Magnetic moments of BaYFe4O7 (P1)

The starting structure is Materials Project mp-1105068.

VASP relaxed the atoms and the lattice in PBE+U, with PBE PAW potentials (O, Fe_pv, Y_sv, Ba_sv_GW), a 520 eV cutoff, Gaussian smearing of 0.05 eV, U = 5.3 eV on Fe d and 5×5×5 k-points along the computed cell's own vectors. r2SCAN was run once at that geometry, with no U, from the same starting spins. The spins are collinear and spin–orbit coupling is left out, so no moment has an orbital part. An atom's moment is the part within a sphere round it, so the atoms' moments needn't add up to the cell's. In a test, such moments on V to Ni lay typically 0.2 to 0.4 μB from measured ordered moments. In a test, a search of spin orders like the one below ended with antiparallel spins for three in four known antiferromagnets, and with parallel ones for seven in eight ferromagnets.

Computing times, on virtual CPUs of a shared Intel Xeon server
Method | k-points | Work | Runs | Total CPU time
PBE+U (VASP) | 5×5×5 | 1 cell of 13 atoms, relaxed | 22 | 21 h
r2SCAN (VASP) | 5×5×5 | 1 cell of 13 atoms, fixed geometry | 1 | 2.3 h
A total includes any relaxation, mostly from another method's geometry, and further runs for band edges, spin states, other properties or references, whose cells and meshes can differ.

The PBE+U formation energy is against the pure elements, each relaxed by the same method but with no U on Fe. It includes the fitted corrections of Wang et al. (2021) that the Materials Project uses: −0.687 eV for each O and −2.256 eV for each Fe. In a test on known compounds, such values lay typically 0.05 eV per atom from measured enthalpies, and over 0.18 in one case of ten. It doesn't show whether the crystal is stable against other compounds.

Net spin moment of the 13-atom cell: PBE+U gives 1.00 μB, r2SCAN gives 0.97 μB
Formation energy: PBE+U gives −2.264 eV/atom
Volume: PBE+U gives 14.40 Å³ per atom

In PBE+U the state given has antiparallel spins that don't cancel, and a gap at the computed k-points. Its spins started with sizes of 5 μB on Fe. The crystal was first relaxed from a start with parallel spins, and two other patterns of signs were then tried at that geometry. The lower lay 44 meV per atom of Fe below the first state, so it was relaxed in its turn and was taken further. The first had parallel spins, with a net moment of 17.00 μB for this cell. An order that wasn't tried may lie lower. While the symmetry was kept, the lowest of these states had partly filled d levels and no gap. So it was relaxed again with no symmetry, which lets the d orbitals fill otherwise. That lowered it by 44 meV per atom, and gave the structure and values here. The orders weren't compared again. Any distortions of under 0.02 Å were then averaged out. The crystal started in the space group I-4 and ended in P1. That change may belong to this one state at 0 K, and need not be seen in a sample.

The crystal is triclinic (P1). Its 13-atom cell in fractional coordinates:
a, b, c = 6.409, 6.455, 6.465 Å; α, β, γ = 120.93°, 121.27°, 87.23°
O 0.7975 0.3093 0.0924
O 0.224 0.7293 0.9004
O 0.6649 0.7525 0.4943
O 0.2779 0.1711 0.4878
O 0.797 0.7609 0.0485
O 0.2474 0.2344 0.9873
O 0.7444 0.2616 0.4974
Fe 0.1385 0.363 0.718
Fe 0.6096 0.3939 0.2619
Fe 0.6413 0.3833 0.7805
Fe 0.5955 0.8749 0.2282
Y 0.9954 0.9943 0.9991
Ba 0.228 0.7574 0.4897

Spin moments in μB, in the same order of atoms:
PBE+U: 0.10 0.00 0.11 0.00 −0.07 0.17 0.10 3.68 4.18 −3.65 −3.66 0.02 0.00
r2SCAN: 0.09 0.02 0.10 0.02 −0.14 0.23 0.08 3.60 3.88 −3.47 −3.48 0.02 0.00